Relaxed structures: Au6InSn3

Films of Au6InSn3 were cut with (010) or (110) faces. Each has the bulk's composition, and bare surfaces. Indices refer to the conventional cell of the ordered crystal (Cmc21). The in-plane lattice was held at the bulk's, and all atoms relaxed.

Au6InSn3 (Cmc21), relaxed in r2SCAN:
{"group": "Cmc2_1", "cell": {"a": 9.748, "b": 10.28, "c": 8.537}, "sites": [["Au", "4a", 0, 0.0204, 0.4709], ["Au", "4a", 0, 0.2907, 0.5092], ["Au", "8b", 0.216, 0.413, 0.3386], ["Au", "8b", 0.2254, 0.3309, 0], ["In", "4a", 0, 0.2239, 0.8192], ["Sn", "4a", 0, 0.4643, 0.1257], ["Sn", "8b", 0.161, 0.1227, 0.1943]]}

The (110) surface of Au6InSn3 (Cmc21), 13.9 Å film, relaxed in PBEsol:
40
Lattice="6.9731 0 0 0 8.4859 0 0 0 26.682" pbc="T T F"
Sn 4.132 5.971 6.671
Au 3.249 0.35 7.409
Au 4.735 2.716 7.641
Sn 0.791 2.132 7.673
Au 6.539 4.836 7.805
Au 2.424 4.343 8.097
In 1.396 6.974 8.195
Au 5.612 7.442 8.444
Sn 4.245 1.067 9.878
Au 0.404 0.578 9.95
Au 6.221 3.141 10.168
Sn 4.116 4.999 10.193
Au 2.076 2.8 10.486
Au 2.461 7.386 10.927
Sn 0.51 5.399 11.233
Au 5.298 7.307 11.307
Au 0.248 0.189 12.757
In 5.596 2.628 12.795
Au 3.124 4.352 12.799
Sn 2.532 1.604 12.951
Sn 5.213 5.847 13.731
Au 4.621 0.109 13.883
Au 0.523 4.432 13.925
In 2.148 6.871 13.887
Sn 0.262 1.156 15.449
Au 2.447 3.064 15.375
Au 5.283 3.143 15.755
Au 5.669 7.043 16.196
Sn 3.628 0.756 16.489
Au 1.524 7.384 16.514
Au 0.368 4.821 16.732
Sn 3.5 5.31 16.804
Au 2.133 3.199 18.238
In 6.349 2.731 18.487
Au 5.32 0.1 18.585
Au 1.206 0.593 18.877
Sn 6.953 6.375 19.008
Au 3.009 6.959 19.041
Au 4.496 4.593 19.273
Sn 3.612 1.728 20.011
